Relaxed structures: In4GaN5

Films of In4GaN5 with (100) faces were cut to different thicknesses. Each has the bulk's composition, and bare surfaces. Indices refer to the conventional cell of the ordered crystal (Imm2). On the cubic axes of the simpler crystal in which Ga and In aren't told apart, (100) is of the type {110}. The in-plane lattice was held at the bulk's, and all atoms relaxed.

In4GaN5 (Imm2), relaxed in HSE06:
{"group": "Imm2", "cell": {"a": 3.447, "b": 17.315, "c": 4.884}, "sites": [["Ga", "2a", 0, 0, 0.0056], ["In", "4d", 0, 0.197, 0.999], ["In", "4d", 0, 0.4044, 0.0012], ["N", "2b", 0, 0.5, 0.2887], ["N", "4d", 0, 0.092, 0.2378], ["N", "4d", 0, 0.3004, 0.2398]]}

In4GaN5 (Imm2), relaxed in r2SCAN+SOC:
{"group": "Imm2", "cell": {"a": 3.453, "b": 17.359, "c": 4.896}, "sites": [["Ga", "2a", 0, 0, 0.0054], ["In", "4d", 0, 0.1969, 0.9993], ["In", "4d", 0, 0.4046, 0.0013], ["N", "2b", 0, 0.5, 0.2904], ["N", "4d", 0, 0.0916, 0.2371], ["N", "4d", 0, 0.3005, 0.2393]]}

The (100) surface of In4GaN5 (Imm2), 3.4 Å film, relaxed in HSE06:
20
Lattice="4.8843 0 0 0 17.3146 0 0 0 14.7232" pbc="T T F"
N 1.288 0 5.746
In 2.221 1.772 6.189
In 2.221 15.543 6.189
N 1.419 3.652 6.259
N 1.419 13.662 6.259
Ga 4.717 0 6.905
In 2.292 5.283 7.108
In 2.292 12.032 7.108
N 1.445 7.103 7.337
N 1.445 10.211 7.337
N 3.887 1.554 7.386
N 3.887 15.76 7.386
In 4.734 3.375 7.615
In 4.734 13.94 7.615
Ga 2.275 8.657 7.818
N 3.861 5.005 8.464
In 4.663 6.886 8.535
In 4.663 10.429 8.535
N 3.861 12.309 8.464
N 3.73 8.657 8.978

The (100) surface of In4GaN5 (Imm2), 3.4 Å film, relaxed in PBEsol:
20
Lattice="4.8881 0 0 0 17.3245 0 0 0 14.7232" pbc="T T F"
N 1.278 0 5.779
In 2.232 1.768 6.232
N 1.409 3.652 6.233
N 1.409 13.672 6.233
In 2.232 15.557 6.232
Ga 4.727 0 6.966
In 2.305 5.279 7.094
In 2.305 12.046 7.094
N 1.439 7.112 7.257
N 1.439 10.213 7.257
N 3.883 1.551 7.466
N 3.883 15.774 7.466
In 4.749 3.384 7.629
In 4.749 13.941 7.629
Ga 2.283 8.662 7.757
N 3.853 5.01 8.49
In 4.676 6.894 8.491
In 4.676 10.43 8.491
N 3.853 12.314 8.49
N 3.722 8.662 8.945

The (100) surface of In4GaN5 (Imm2), 3.4 Å film, relaxed in r2SCAN:
20
Lattice="4.8969 0 0 0 17.3625 0 0 0 14.7232" pbc="T T F"
N 1.282 0 5.759
In 2.232 1.776 6.195
N 1.414 3.662 6.244
N 1.414 13.7 6.244
In 2.232 15.586 6.195
Ga 4.732 0 6.932
In 2.307 5.298 7.089
In 2.307 12.065 7.089
N 1.446 7.128 7.307
N 1.446 10.235 7.307
N 3.895 1.553 7.417
N 3.895 15.809 7.417
In 4.755 3.383 7.634
In 4.755 13.979 7.634
Ga 2.284 8.681 7.791
N 3.862 5.019 8.479
In 4.681 6.905 8.529
In 4.681 10.457 8.529
N 3.862 12.344 8.479
N 3.73 8.681 8.964

The (100) surface of In4GaN5 (Imm2), 3.4 Å film, relaxed in r2SCAN+SOC:
20
Lattice="4.8961 0 0 0 17.3594 0 0 0 14.7232" pbc="T T F"
N 1.282 0 5.753
In 2.231 1.777 6.189
N 1.414 3.663 6.243
N 1.414 13.696 6.243
In 2.231 15.583 6.189
Ga 4.732 0 6.925
In 2.306 5.297 7.093
In 2.306 12.063 7.093
N 1.447 7.126 7.315
N 1.447 10.233 7.315
N 3.895 1.553 7.408
N 3.895 15.806 7.408
In 4.754 3.383 7.631
In 4.754 13.977 7.631
Ga 2.284 8.68 7.798
N 3.862 5.017 8.48
In 4.679 6.903 8.534
In 4.679 10.456 8.534
N 3.862 12.343 8.48
N 3.73 8.68 8.97

The (100) surface of In4GaN5 (Imm2), 5.2 Å film, relaxed in HSE06:
30
Lattice="4.8843 0 0 0 17.3146 0 0 0 16.4464" pbc="T T F"
N 1.317 3.484 6.415
N 1.317 13.831 6.415
N 1.363 7.07 6.476
N 1.363 10.245 6.476
N 1.142 0 6.569
In 2.298 1.699 6.638
In 2.312 5.26 6.6
In 2.312 12.054 6.6
In 2.298 15.616 6.638
Ga 2.254 8.657 6.775
Ga 0.046 0 8.223
N 3.811 1.613 8.223
In 0.065 3.431 8.223
N 3.768 5.196 8.223
In 0.035 6.977 8.223
N 3.59 8.657 8.223
In 0.035 10.338 8.223
N 3.768 12.119 8.223
In 0.065 13.884 8.223
N 3.811 15.702 8.223
Ga 2.254 8.657 9.671
In 2.298 1.699 9.809
In 2.312 5.26 9.847
In 2.312 12.054 9.847
In 2.298 15.616 9.809
N 1.142 0 9.877
N 1.317 3.484 10.032
N 1.363 7.07 9.97
N 1.363 10.245 9.97
N 1.317 13.831 10.032

The (100) surface of In4GaN5 (Imm2), 5.2 Å film, relaxed in PBEsol:
30
Lattice="4.8881 0 0 0 17.3245 0 0 0 16.4464" pbc="T T F"
N 1.305 3.485 6.386
N 1.305 13.839 6.386
N 1.355 7.078 6.453
N 1.355 10.247 6.453
N 1.13 0 6.553
In 2.302 1.7 6.64
In 2.312 5.263 6.603
In 2.312 12.061 6.603
In 2.302 15.624 6.64
Ga 2.256 8.662 6.777
Ga 0.061 0 8.223
N 3.826 1.61 8.223
In 0.08 3.43 8.223
N 3.779 5.195 8.223
In 0.047 6.98 8.223
N 3.599 8.662 8.223
In 0.047 10.344 8.223
N 3.779 12.13 8.223
In 0.08 13.895 8.223
N 3.826 15.715 8.223
Ga 2.256 8.662 9.67
In 2.302 1.7 9.806
In 2.312 5.263 9.844
In 2.312 12.061 9.844
In 2.302 15.624 9.806
N 1.13 0 9.893
N 1.355 7.078 9.994
N 1.355 10.247 9.994
N 1.305 3.485 10.06
N 1.305 13.839 10.06

The (100) surface of In4GaN5 (Imm2), 5.2 Å film, relaxed in r2SCAN:
30
Lattice="4.8969 0 0 0 17.3625 0 0 0 16.4464" pbc="T T F"
N 1.314 3.493 6.401
N 1.314 13.87 6.401
N 1.365 7.095 6.466
N 1.365 10.267 6.466
N 1.132 0 6.564
In 2.308 1.702 6.628
In 2.321 5.276 6.59
In 2.321 12.086 6.59
In 2.308 15.661 6.628
Ga 2.26 8.681 6.772
Ga 0.05 0 8.223
N 3.826 1.61 8.223
In 0.07 3.437 8.223
N 3.78 5.207 8.223
In 0.038 6.996 8.223
N 3.596 8.681 8.223
In 0.038 10.367 8.223
N 3.78 12.156 8.223
In 0.07 13.926 8.223
N 3.826 15.752 8.223
Ga 2.26 8.681 9.675
In 2.308 1.702 9.819
In 2.308 15.661 9.819
N 1.132 0 9.882
In 2.321 5.276 9.857
In 2.321 12.086 9.857
N 1.314 3.493 10.046
N 1.365 7.095 9.981
N 1.365 10.267 9.981
N 1.314 13.87 10.046

The (100) surface of In4GaN5 (Imm2), 5.2 Å film, relaxed in r2SCAN+SOC:
30
Lattice="4.8961 0 0 0 17.3594 0 0 0 16.4464" pbc="T T F"
N 1.314 3.492 6.401
N 1.314 13.867 6.401
N 1.364 7.094 6.466
N 1.364 10.266 6.466
N 1.133 0 6.565
In 2.308 1.701 6.628
In 2.321 5.275 6.59
In 2.321 12.084 6.59
In 2.308 15.658 6.628
Ga 2.26 8.68 6.772
Ga 0.051 0 8.223
N 3.825 1.61 8.223
In 0.07 3.436 8.223
N 3.779 5.206 8.223
In 0.038 6.995 8.223
N 3.596 8.68 8.223
In 0.038 10.365 8.223
N 3.779 12.153 8.223
In 0.07 13.923 8.223
N 3.825 15.749 8.223
Ga 2.26 8.68 9.675
In 2.308 1.701 9.818
In 2.308 15.658 9.818
N 1.133 0 9.882
In 2.321 5.275 9.856
In 2.321 12.084 9.856
N 1.314 3.492 10.045
N 1.364 7.094 9.981
N 1.364 10.266 9.981
N 1.314 13.867 10.045

The (100) surface of In4GaN5 (Imm2), 6.9 Å film, relaxed in HSE06:
40
Lattice="4.8843 0 0 0 17.3146 0 0 0 18.1696" pbc="T T F"
N 1.31 3.498 6.378
N 1.31 13.817 6.378
N 1.13 0 6.535
In 2.274 1.704 6.633
N 1.363 7.089 6.554
N 1.363 10.226 6.554
In 2.274 15.61 6.633
In 2.296 5.269 6.663
In 2.296 12.046 6.663
Ga 2.259 8.657 6.942
Ga 0.009 0 8.11
N 3.78 1.61 8.148
In 0.042 3.426 8.117
In 0.042 13.889 8.117
N 3.78 15.705 8.148
N 3.747 5.195 8.232
In 0.023 6.98 8.219
In 0.023 10.335 8.219
N 3.747 12.119 8.232
N 3.567 8.657 8.349
N 1.125 0 9.82
N 1.305 3.462 9.938
N 1.305 13.853 9.938
In 2.465 1.677 9.95
N 1.338 7.048 10.022
N 1.338 10.267 10.022
In 2.465 15.637 9.95
In 2.484 5.231 10.053
Ga 2.451 8.657 10.06
In 2.484 12.083 10.053
Ga 4.701 0 11.227
In 4.738 3.388 11.506
In 4.716 6.953 11.537
In 4.716 10.362 11.537
In 4.738 13.926 11.506
N 3.805 1.569 11.615
N 3.572 8.657 11.635
N 3.805 15.746 11.615
N 3.752 5.16 11.792
N 3.752 12.155 11.792

The (100) surface of In4GaN5 (Imm2), 6.9 Å film, relaxed in PBEsol:
40
Lattice="4.8881 0 0 0 17.3245 0 0 0 18.1696" pbc="T T F"
N 1.296 3.497 6.354
N 1.296 13.828 6.354
N 1.117 0 6.531
N 1.352 7.097 6.523
N 1.352 10.228 6.523
In 2.277 1.705 6.647
In 2.277 15.619 6.647
In 2.292 5.27 6.668
In 2.292 12.054 6.668
Ga 2.259 8.662 6.932
Ga 0.019 0 8.122
In 0.051 3.425 8.119
In 0.051 13.899 8.119
N 3.793 1.606 8.16
N 3.756 5.196 8.229
In 0.03 6.984 8.211
In 0.03 10.341 8.211
N 3.756 12.129 8.229
N 3.793 15.718 8.16
N 3.572 8.662 8.338
N 1.128 0 9.832
N 1.312 3.466 9.94
N 1.312 13.858 9.94
In 2.474 1.678 9.958
N 1.349 7.056 10.01
Ga 2.463 8.662 10.047
N 1.349 10.269 10.01
In 2.474 15.646 9.958
In 2.495 5.237 10.051
In 2.495 12.088 10.051
Ga 4.703 0 11.237
In 4.736 3.392 11.502
In 4.722 6.957 11.523
In 4.722 10.368 11.523
In 4.736 13.933 11.502
N 3.796 1.566 11.647
N 3.561 8.662 11.638
N 3.796 15.759 11.647
N 3.74 5.166 11.816
N 3.74 12.159 11.816

The (100) surface of In4GaN5 (Imm2), 6.9 Å film, relaxed in r2SCAN:
40
Lattice="4.8969 0 0 0 17.3625 0 0 0 18.1696" pbc="T T F"
N 1.306 3.506 6.361
N 1.306 13.857 6.361
N 1.121 0 6.534
N 1.364 7.114 6.539
N 1.364 10.249 6.539
In 2.285 1.707 6.625
In 2.285 15.656 6.625
In 2.303 5.284 6.652
In 2.303 12.079 6.652
Ga 2.265 8.681 6.933
Ga 0.012 0 8.114
In 0.045 3.432 8.115
In 0.045 13.93 8.115
N 3.795 1.607 8.151
N 3.758 5.208 8.23
In 0.024 7 8.214
In 0.024 10.363 8.214
N 3.758 12.155 8.23
N 3.795 15.755 8.151
N 3.571 8.681 8.345
N 1.122 0 9.825
N 1.31 3.473 9.94
N 1.31 13.889 9.94
In 2.473 1.681 9.955
N 1.346 7.074 10.018
N 1.346 10.289 10.018
In 2.473 15.681 9.955
In 2.493 5.249 10.055
Ga 2.46 8.681 10.056
In 2.493 12.114 10.055
Ga 4.714 0 11.236
In 4.752 3.398 11.518
In 4.733 6.974 11.545
In 4.733 10.388 11.545
In 4.752 13.965 11.518
N 3.813 1.567 11.631
N 3.57 8.681 11.636
N 3.813 15.795 11.631
N 3.754 5.176 11.809
N 3.754 12.187 11.809

The (100) surface of In4GaN5 (Imm2), 6.9 Å film, relaxed in r2SCAN+SOC:
40
Lattice="4.8961 0 0 0 17.3594 0 0 0 18.1696" pbc="T T F"
N 1.305 3.506 6.361
N 1.305 13.854 6.361
N 1.121 0 6.531
N 1.364 7.113 6.541
N 1.364 10.247 6.541
In 2.284 1.707 6.624
In 2.284 15.653 6.624
In 2.303 5.283 6.653
In 2.303 12.077 6.653
Ga 2.265 8.68 6.936
Ga 0.012 0 8.112
N 3.794 1.607 8.149
In 0.045 3.432 8.114
In 0.045 13.928 8.114
N 3.794 15.752 8.149
N 3.758 5.207 8.231
In 0.024 6.999 8.216
In 0.024 10.361 8.216
N 3.758 12.153 8.231
N 3.571 8.68 8.347
N 1.123 0 9.822
N 1.31 3.473 9.939
N 1.31 13.887 9.939
In 2.472 1.681 9.953
N 1.346 7.072 10.02
N 1.346 10.287 10.02
In 2.472 15.678 9.953
In 2.493 5.248 10.056
Ga 2.46 8.68 10.058
In 2.493 12.111 10.056
Ga 4.713 0 11.233
In 4.751 3.397 11.516
In 4.732 6.973 11.546
In 4.732 10.387 11.546
In 4.751 13.963 11.516
N 3.812 1.567 11.628
N 3.569 8.68 11.638
N 3.812 15.792 11.628
N 3.753 5.174 11.809
N 3.753 12.185 11.809
